Relaxed structures: CrFeCoZn

In CrFeCoZn, every Zn atom was replaced by Cu, Ga, Ag or Cd. Each began in the structure of CrFeCoZn, and the atoms and the lattice relaxed within its symmetry.

CrFeCoZn (F-43m), spin-polarized, relaxed in LDA (Quantum ESPRESSO) (doubtful):
{"group": "F-43m", "cell": {"a": 5.597}, "sites": [["Co", "4a", 0, 0, 0], ["Cr", "4c", 0.25, 0.25, 0.25], ["Fe", "4d", 0.25, 0.25, 0.75], ["Zn", "4b", 0, 0, 0.5]]}

CrFeCoCu (F-43m), spin-polarized, unstable to distortion according to a learned potential, relaxed in LDA (Quantum ESPRESSO) (doubtful):
{"group": "F-43m", "cell": {"a": 5.554}, "sites": [["Co", "4a", 0, 0, 0], ["Cr", "4c", 0.25, 0.25, 0.25], ["Cu", "4b", 0, 0, 0.5], ["Fe", "4d", 0.25, 0.25, 0.75]]}

CrFeCoGa (F-43m), spin-polarized, relaxed in LDA (Quantum ESPRESSO) (doubtful):
{"group": "F-43m", "cell": {"a": 5.61}, "sites": [["Co", "4a", 0, 0, 0], ["Cr", "4c", 0.25, 0.25, 0.25], ["Fe", "4d", 0.25, 0.25, 0.75], ["Ga", "4b", 0, 0, 0.5]]}

CrFeCoAg (F-43m), spin-polarized, unstable to distortion according to a learned potential, relaxed in LDA (Quantum ESPRESSO) (doubtful):
{"group": "F-43m", "cell": {"a": 5.806}, "sites": [["Ag", "4b", 0, 0, 0.5], ["Co", "4a", 0, 0, 0], ["Cr", "4c", 0.25, 0.25, 0.25], ["Fe", "4d", 0.25, 0.25, 0.75]]}

CrFeCoCd (F-43m), spin-polarized, relaxed in LDA (Quantum ESPRESSO):
{"group": "F-43m", "cell": {"a": 5.93}, "sites": [["Cd", "4b", 0, 0, 0.5], ["Co", "4a", 0, 0, 0], ["Cr", "4c", 0.25, 0.25, 0.25], ["Fe", "4d", 0.25, 0.25, 0.75]]}

CrFeCoAg (F-43m), held on the lattice of CrFeCoZn, spin-polarized, relaxed in PBEsol (GPAW):
{"group": "F-43m", "cell": {"a": 5.771}, "sites": [["Ag", "4b", 0, 0, 0.5], ["Co", "4a", 0, 0, 0], ["Cr", "4c", 0.25, 0.25, 0.25], ["Fe", "4d", 0.25, 0.25, 0.75]]}

CrFeCoAg (F-43m), held on the lattice of CrFeCoZn, spin-polarized, relaxed in LDA (Quantum ESPRESSO) (doubtful):
{"group": "F-43m", "cell": {"a": 5.6}, "sites": [["Ag", "4b", 0, 0, 0.5], ["Co", "4a", 0, 0, 0], ["Cr", "4c", 0.25, 0.25, 0.25], ["Fe", "4d", 0.25, 0.25, 0.75]]}
